Relaxed structures: La3HfBi5

The amount of Pb in La3HfBi5 was varied, by putting it in place of one Bi atom (7-fold site) in cells of 36 and 18 atoms. In each cell the atoms and the lattice relaxed.

La3HfBi5 (P63/mcm), relaxed in r2SCAN (doubtful: the k-mesh, or the interpolation on it, may be too coarse):
{"group": "P6_3/mcm", "cell": {"a": 9.9, "c": 6.519}, "sites": [["Bi", "4d", "1/3", "2/3", 0], ["Bi", "6g", 0, 0.2573, 0.75], ["Hf", "2b", 0, 0, 0], ["La", "6g", 0, 0.3801, 0.25]]}

La3HfBi5 (P63/mcm), relaxed in HISS (doubtful: the k-mesh, or the interpolation on it, may be too coarse):
{"group": "P6_3/mcm", "cell": {"a": 9.888, "c": 6.448}, "sites": [["Bi", "4d", "1/3", "2/3", 0], ["Bi", "6g", 0, 0.2578, 0.75], ["Hf", "2b", 0, 0, 0], ["La", "6g", 0, 0.379, 0.25]]}

La3HfBi5 (P63/mcm), relaxed in HSE06 (doubtful: the k-mesh, or the interpolation on it, may be too coarse):
{"group": "P6_3/mcm", "cell": {"a": 9.884, "c": 6.453}, "sites": [["Bi", "4d", "1/3", "2/3", 0], ["Bi", "6g", 0, 0.259, 0.75], ["Hf", "2b", 0, 0, 0], ["La", "6g", 0, 0.3792, 0.25]]}

Pb substituting for Bi (7-fold site) in La3HfBi5 (P63/mcm), 5% Pb, relaxed in r2SCAN (doubtful: the k-mesh, or the interpolation on it, may be too coarse):
{"group": "Amm2", "cell": {"a": 13.128, "b": 17.083, "c": 9.849}, "sites": [["Bi", "2a", 0, 0, 0.7422], ["Bi", "4c", 0.25, 0, 0.2564], ["Bi", "4d", 0, 0.1286, 0.1273], ["Bi", "4e", 0.5, 0.1282, 0.1309], ["Bi", "8f", 0.1249, 0.1672, 0.4986], ["Bi", "8f", 0.2518, 0.1279, 0.8707], ["Bi", "8f", 0.3751, 0.1662, 0.5016], ["Hf", "4c", 0.1242, 0, 0.9999], ["Hf", "4c", 0.3753, 0, 0.0007], ["La", "2a", 0, 0, 0.3802], ["La", "2b", 0.5, 0, 0.3837], ["La", "4c", 0.2496, 0, 0.6183], ["La", "4d", 0, 0.1901, 0.808], ["La", "4e", 0.5, 0.1904, 0.813], ["La", "8f", 0.2507, 0.1902, 0.1897], ["Pb", "2b", 0.5, 0, 0.7417]]}

Pb substituting for Bi (7-fold site) in La3HfBi5 (P63/mcm), 5% Pb, relaxed in PBEsol:
{"group": "Amm2", "cell": {"a": 12.914, "b": 16.815, "c": 9.699}, "sites": [["Bi", "2a", 0, 0, 0.7386], ["Bi", "4c", 0.2501, 0, 0.2601], ["Bi", "4d", 0, 0.1307, 0.1296], ["Bi", "4e", 0.5, 0.1304, 0.1324], ["Bi", "8f", 0.1249, 0.1671, 0.4989], ["Bi", "8f", 0.2515, 0.1299, 0.869], ["Bi", "8f", 0.3751, 0.1661, 0.5014], ["Hf", "4c", 0.1243, 0, 0], ["Hf", "4c", 0.3753, 0, 0.0007], ["La", "2a", 0, 0, 0.3812], ["La", "2b", 0.5, 0, 0.3834], ["La", "4c", 0.2495, 0, 0.6176], ["La", "4d", 0, 0.1904, 0.8081], ["La", "4e", 0.5, 0.1908, 0.8121], ["La", "8f", 0.2505, 0.1907, 0.1902], ["Pb", "2b", 0.5, 0, 0.7378]]}

Pb substituting for Bi (7-fold site) in La3HfBi5 (P63/mcm), 5% Pb, relaxed in HISS (doubtful: the k-mesh, or the interpolation on it, may be too coarse):
{"group": "Amm2", "cell": {"a": 13.08, "b": 17.006, "c": 9.804}, "sites": [["Bi", "2a", 0, 0, 0.7418], ["Bi", "4c", 0.25, 0, 0.2565], ["Bi", "4d", 0, 0.1288, 0.1269], ["Bi", "4e", 0.5, 0.1283, 0.1313], ["Bi", "8f", 0.1249, 0.1673, 0.4983], ["Bi", "8f", 0.2522, 0.1279, 0.8706], ["Bi", "8f", 0.3751, 0.1661, 0.502], ["Hf", "4c", 0.1242, 0, 0.9999], ["Hf", "4c", 0.3751, 0, 0.0013], ["La", "2a", 0, 0, 0.3795], ["La", "2b", 0.5, 0, 0.3837], ["La", "4c", 0.2491, 0, 0.6183], ["La", "4d", 0, 0.1899, 0.8076], ["La", "4e", 0.5, 0.1907, 0.814], ["La", "8f", 0.2508, 0.1902, 0.1895], ["Pb", "2b", 0.5, 0, 0.7412]]}

Pb substituting for Bi (7-fold site) in La3HfBi5 (P63/mcm), 5% Pb, relaxed in HSE06 (doubtful: the k-mesh, or the interpolation on it, may be too coarse):
{"group": "Amm2", "cell": {"a": 13.078, "b": 17.003, "c": 9.805}, "sites": [["Bi", "2a", 0, 0, 0.7408], ["Bi", "4c", 0.25, 0, 0.2577], ["Bi", "4d", 0, 0.1295, 0.1278], ["Bi", "4e", 0.5, 0.129, 0.1318], ["Bi", "8f", 0.1249, 0.1672, 0.4984], ["Bi", "8f", 0.252, 0.1286, 0.8701], ["Bi", "8f", 0.3751, 0.1661, 0.5018], ["Hf", "4c", 0.1241, 0, 0], ["Hf", "4c", 0.3751, 0, 0.0012], ["La", "2a", 0, 0, 0.3796], ["La", "2b", 0.5, 0, 0.3834], ["La", "4c", 0.2491, 0, 0.6184], ["La", "4d", 0, 0.1899, 0.8078], ["La", "4e", 0.5, 0.1906, 0.8137], ["La", "8f", 0.2508, 0.1902, 0.1895], ["Pb", "2b", 0.5, 0, 0.7402]]}

Pb substituting for Bi (7-fold site) in La3HfBi5 (P63/mcm), 10% Pb, relaxed in r2SCAN (doubtful: the k-mesh, or the interpolation on it, may be too coarse):
18
Lattice="0 0 6.5138 9.8708 0 0 -4.9354 8.5692 0" pbc="T T T"
Hf 9.869 0 0.016
Bi 4.94 2.86 0.004
Bi 0.005 5.709 0.004
La 3.778 0 1.628
Pb 7.307 0 1.628
Bi 1.283 2.203 1.628
La -1.854 3.254 1.628
La 3.082 5.316 1.628
Bi -3.652 6.366 1.628
Hf 9.869 0 3.241
Bi 4.94 2.86 3.253
Bi 0.005 5.709 3.253
Bi 2.523 0 4.885
La 6.095 0 4.885
Bi 8.586 2.186 4.885
La 1.866 3.255 4.885
La 6.801 5.314 4.885
Bi 3.651 6.383 4.885

Pb substituting for Bi (7-fold site) in La3HfBi5 (P63/mcm), 10% Pb, relaxed in PBEsol:
18
Lattice="0 0 6.4439 9.6967 0 0 -4.8484 8.4124 0" pbc="T T T"
Hf 0.004 0 0.013
Bi 4.852 2.802 0.003
Bi 0.004 5.61 0.003
La 3.718 0 1.611
Pb 7.149 0 1.611
Bi 1.276 2.198 1.611
La -1.832 3.211 1.611
La 3.016 5.202 1.611
Bi -3.572 6.215 1.611
Hf 0.004 0 3.208
Bi 4.852 2.802 3.218
Bi 0.004 5.61 3.218
Bi 2.515 0 4.833
La 5.973 0 4.833
Bi 8.419 2.179 4.833
La 1.841 3.214 4.833
La 6.689 5.199 4.833
Bi 3.571 6.233 4.833

Pb substituting for Bi (7-fold site) in La3HfBi5 (P63/mcm), 10% Pb, relaxed in HISS (doubtful: the k-mesh, or the interpolation on it, may be too coarse):
18
Lattice="0 0 6.46 9.85 0 0 -4.925 8.5533 0" pbc="T T T"
Hf 0.001 0 0.015
Bi 4.929 2.857 0.005
Bi 0.004 5.696 0.005
La 3.762 0 1.615
Pb 7.29 0 1.615
Bi 1.284 2.201 1.615
La -1.843 3.238 1.615
La 3.082 5.316 1.615
Bi -3.641 6.352 1.615
Hf 0.001 0 3.215
Bi 4.929 2.857 3.225
Bi 0.004 5.696 3.225
Bi 2.522 0 4.845
La 6.087 0 4.845
Bi 8.565 2.181 4.845
La 1.854 3.241 4.845
La 6.779 5.312 4.845
Bi 3.641 6.373 4.845

Pb substituting for Bi (7-fold site) in La3HfBi5 (P63/mcm), 10% Pb, relaxed in HSE06 (doubtful: the k-mesh, or the interpolation on it, may be too coarse):
18
Lattice="0 0 6.473 9.8429 0 0 -4.9215 8.5399 0" pbc="T T T"
Hf 0.002 0 0.015
Bi 4.925 2.85 0.005
Bi 0.004 5.69 0.005
La 3.759 0 1.618
Pb 7.273 0 1.618
Bi 1.288 2.21 1.618
La -1.843 3.24 1.618
La 3.079 5.3 1.618
Bi -3.633 6.33 1.618
Hf 0.002 0 3.222
Bi 4.925 2.85 3.232
Bi 0.004 5.69 3.232
Bi 2.53 0 4.855
La 6.08 0 4.855
Bi 8.554 2.189 4.855
La 1.855 3.242 4.855
La 6.776 5.298 4.855
Bi 3.633 6.351 4.855
